Relaxed structures: PdTaNbSe6

Sheets with different numbers of layers were taken from layered PdTaNbSe6, stacked as in the bulk. Each sheet stands free in vacuum, and its atoms and in-plane lattice relaxed.

A sheet of PdTaNbSe6 (Cm), 1 layer, relaxed in PBE+D3(BJ) (GPAW):
9
Lattice="9.5443 -0.0088 0 -0.5839 3.2959 0 0 0 16.8765" pbc="T T F"
Se 1.457 0.258 6.462
Se 6.981 2.936 7.007
Se 4.498 0.797 7.073
Ta 2.43 2.13 7.997
Pd 8.953 3.286 8.435
Nb 6.538 1.158 8.872
Se 4.465 2.491 9.797
Se 1.979 0.351 9.855
Se 7.502 3.029 10.411

A sheet of PdTaNbSe6 (Cm), 2 layers, relaxed in PBE+D3(BJ) (GPAW):
18
Lattice="9.5621 -0.0044 0 -0.5834 3.2934 0 0 0 22.9181" pbc="T T F"
Se 1.443 0.256 6.458
Se 6.996 2.938 6.981
Se 4.491 0.796 7.054
Ta 2.426 2.128 7.984
Pd 8.959 3.285 8.431
Nb 6.53 1.157 8.837
Se 1.977 0.35 9.839
Se 4.464 2.489 9.783
Se 7.475 3.023 10.376
Se 0.148 1.725 12.54
Se 6.233 1.104 13.063
Se 3.168 2.26 13.128
Ta 1.69 0.299 14.074
Pd 8.215 1.455 14.482
Nb 5.21 2.621 14.926
Se 3.723 0.66 15.857
Se 0.631 1.81 15.923
Se 6.766 1.199 16.457
